Na4Hg4TeSe3 (Cm)

Na4Hg4TeSe3 was derived from NaHgSe (C2/m) by replacing 25% of the Se by Te in an ordered pattern.

Method
We optimised the atoms and lattice with plane-wave r2SCAN in our DFT code, keeping the symmetry. We then ran the hybrid HSE06 (VASP) on the result. For comparison we relaxed it with PBEsol (our DFT code).

Computing times, on virtual CPUs of a shared AMD EPYC server
Method | k-points | One run
r2SCAN (our DFT code) | 5×4×5 | 2.2 min on 2 CPUs
PBEsol (our DFT code) | 5×4×5 | 2.6 min on 1 CPU
r2SCAN+rVV10 (our DFT code) | 5×4×5 | 54 s on 2 CPUs
HSE06 (VASP) | 3×2×3 | not given
One run is the wall time to compute the 12-atom cell from scratch, at fixed geometry with those k-points, plus any analysis of its bands, orbitals and charges, which differs between methods.

Spin-orbit coupling is left out of the properties listed below, though the crystal holds Hg and Te.

Structure
data_Na4Hg4TeSe3
_symmetry_space_group_name_H-M 'Cm'
_symmetry_Int_Tables_number 8
_cell_length_a 18.7
_cell_length_b 5.468
_cell_length_c 7.51
_cell_angle_alpha 90
_cell_angle_beta 111
_cell_angle_gamma 90
loop_
_atom_site_label
_atom_site_fract_x
_atom_site_fract_y
_atom_site_fract_z
Na1 0.9292 0 0.1813
Na2 0.4298 0 0.6622
Na3 0.5572 0 0.284
Na4 0.068 0 0.8411
Te1 0.6119 0 0.7343
Se1 0.0966 0 0.24
Se2 0.9055 0 0.7743
Se3 0.3949 0 0.2509
Hg1 0.7024 0 0.1036
Hg2 0.199 0 0.5674
Hg3 0.8018 0 0.4515
Hg4 0.3038 0 0.9094

Stability
At 0 K, r2SCAN finds a vibration that is very soft or unstable. Its r2SCAN energy of mixing from NaHgSe and NaHgTe in the C2/m structure is +3 meV/atom.

Properties
Property | r2SCAN | HSE06 | PBEsol
Band gap (eV) | 1.60 | 2.01 | 1.25
Formation energy (eV/atom) | −0.676 | n/a | −0.527
Volume per atom (Å³) | 29.87 | n/a | 28.18
Harmonic-mean electron mass (m_e) | 0.372 | n/a | 0.226
Harmonic-mean hole mass (m_e) | 0.60 | n/a | 0.74
Long-wavelength refractive index | 2.46 | n/a | n/a

In r2SCAN the valence edge is mainly Se p and Te p.